Relaxed structures: InGaSb2

In strained InGaSb2, one Ga atom in 7 was replaced by Zn, Cd or Sn. All runs used one cell of 28 atoms, in which the atoms and the lattice normal to the strained plane relaxed.

InGaSb2 (R3m), under -1.5% of biaxial strain in the (0001) plane ({111} on the underlying cubic axes), relaxed in PBEsol (VASP):
{"group": "R3m", "cell": {"a": 4.4, "c": 22.141}, "sites": [["Ga", "3a", 0, 0, 0.0002], ["In", "3a", 0, 0, 0.5016], ["Sb", "3a", 0, 0, 0.1196], ["Sb", "3a", 0, 0, 0.6286]]}

InGaSb2 (R3m), under -1.5% of biaxial strain in the (0001) plane ({111} on the underlying cubic axes), relaxed in r2SCAN (VASP):
{"group": "R3m", "cell": {"a": 4.4, "c": 22.295}, "sites": [["Ga", "3a", 0, 0, 0.0004], ["In", "3a", 0, 0, 0.5017], ["Sb", "3a", 0, 0, 0.1194], ["Sb", "3a", 0, 0, 0.6285]]}

Zn substituting for Ga in InGaSb2 (R3m), under -1.5% of biaxial strain in the (0001) plane ({111} on the underlying cubic axes), 1 in 7, relaxed in PBEsol (VASP):
{"group": "R3", "cell": {"a": 11.641, "c": 22.147}, "sites": [["Ga", "9b", 0.0503, 0.2391, 0.6665], ["Ga", "9b", 0.14, 0.7126, 0.9991], ["In", "3a", 0, 0, 0.5018], ["In", "9b", 0.0457, 0.2346, 0.1691], ["In", "9b", 0.1411, 0.7149, 0.503], ["Sb", "3a", 0, 0, 0.1168], ["Sb", "3a", 0, 0, 0.6288], ["Sb", "9b", 0.046, 0.2383, 0.2959], ["Sb", "9b", 0.0476, 0.2373, 0.7862], ["Sb", "9b", 0.1438, 0.7165, 0.1187], ["Sb", "9b", 0.1455, 0.7138, 0.6294], ["Zn", "3a", 0, 0, 0.9991]]}

Zn substituting for Ga in InGaSb2 (R3m), under -1.5% of biaxial strain in the (0001) plane ({111} on the underlying cubic axes), 1 in 7, relaxed in r2SCAN (VASP):
{"group": "R3", "cell": {"a": 11.641, "c": 22.309}, "sites": [["Ga", "9b", 0.0498, 0.2389, 0.6668], ["Ga", "9b", 0.1404, 0.713, 0.9994], ["In", "3a", 0, 0, 0.502], ["In", "9b", 0.0459, 0.2346, 0.1692], ["In", "9b", 0.1412, 0.7149, 0.5032], ["Sb", "3a", 0, 0, 0.1168], ["Sb", "3a", 0, 0, 0.6288], ["Sb", "9b", 0.0463, 0.2383, 0.2957], ["Sb", "9b", 0.0477, 0.2375, 0.786], ["Sb", "9b", 0.1438, 0.7163, 0.1185], ["Sb", "9b", 0.1448, 0.714, 0.6291], ["Zn", "3a", 0, 0, 0.9991]]}

Cd substituting for Ga in InGaSb2 (R3m), under -1.5% of biaxial strain in the (0001) plane ({111} on the underlying cubic axes), 1 in 7, relaxed in PBEsol (VASP):
{"group": "R3", "cell": {"a": 11.641, "c": 22.291}, "sites": [["Cd", "3a", 0, 0, 0.9992], ["Ga", "9b", 0.0477, 0.2362, 0.6674], ["Ga", "9b", 0.1402, 0.7098, 0.9986], ["In", "3a", 0, 0, 0.5018], ["In", "9b", 0.0469, 0.2378, 0.1703], ["In", "9b", 0.1404, 0.7167, 0.502], ["Sb", "3a", 0, 0, 0.1228], ["Sb", "3a", 0, 0, 0.6286], ["Sb", "9b", 0.0439, 0.2385, 0.2962], ["Sb", "9b", 0.0488, 0.2376, 0.7865], ["Sb", "9b", 0.1367, 0.717, 0.6274], ["Sb", "9b", 0.1451, 0.7172, 0.1175]]}

Cd substituting for Ga in InGaSb2 (R3m), under -1.5% of biaxial strain in the (0001) plane ({111} on the underlying cubic axes), 1 in 7, relaxed in r2SCAN (VASP):
{"group": "R3", "cell": {"a": 11.641, "c": 22.461}, "sites": [["Cd", "3a", 0, 0, 0.9999], ["Ga", "9b", 0.0475, 0.2362, 0.6675], ["Ga", "9b", 0.1401, 0.71, 0.9989], ["In", "3a", 0, 0, 0.5018], ["In", "9b", 0.047, 0.2381, 0.1705], ["In", "9b", 0.1405, 0.7165, 0.5021], ["Sb", "3a", 0, 0, 0.1233], ["Sb", "3a", 0, 0, 0.6284], ["Sb", "9b", 0.044, 0.2384, 0.2961], ["Sb", "9b", 0.0487, 0.2377, 0.7861], ["Sb", "9b", 0.1362, 0.7173, 0.627], ["Sb", "9b", 0.1449, 0.717, 0.1173]]}

Sn substituting for Ga in InGaSb2 (R3m), under -1.5% of biaxial strain in the (0001) plane ({111} on the underlying cubic axes), 1 in 7, relaxed in PBEsol (VASP):
{"group": "R3", "cell": {"a": 11.641, "c": 22.397}, "sites": [["Ga", "9b", 0.0427, 0.2339, 0.668], ["Ga", "9b", 0.1452, 0.7125, 0.0001], ["In", "3a", 0, 0, 0.502], ["In", "9b", 0.05, 0.2436, 0.1695], ["In", "9b", 0.1429, 0.7158, 0.5005], ["Sb", "3a", 0, 0, 0.1269], ["Sb", "3a", 0, 0, 0.6282], ["Sb", "9b", 0.0465, 0.2381, 0.2951], ["Sb", "9b", 0.049, 0.2386, 0.7863], ["Sb", "9b", 0.1311, 0.7186, 0.6263], ["Sb", "9b", 0.1438, 0.7138, 0.1184], ["Sn", "3a", 0, 0, 0.0004]]}

Sn substituting for Ga in InGaSb2 (R3m), under -1.5% of biaxial strain in the (0001) plane ({111} on the underlying cubic axes), 1 in 7, relaxed in r2SCAN (VASP):
{"group": "R3", "cell": {"a": 11.641, "c": 22.556}, "sites": [["Ga", "9b", 0.0434, 0.2338, 0.6682], ["Ga", "9b", 0.145, 0.7126, 0.0003], ["In", "3a", 0, 0, 0.5018], ["In", "9b", 0.0498, 0.2435, 0.1699], ["In", "9b", 0.1427, 0.7157, 0.5004], ["Sb", "3a", 0, 0, 0.1269], ["Sb", "3a", 0, 0, 0.6279], ["Sb", "9b", 0.0465, 0.2385, 0.2953], ["Sb", "9b", 0.0489, 0.2387, 0.786], ["Sb", "9b", 0.1312, 0.7184, 0.626], ["Sb", "9b", 0.1438, 0.7142, 0.1182], ["Sn", "3a", 0, 0, 0.0008]]}
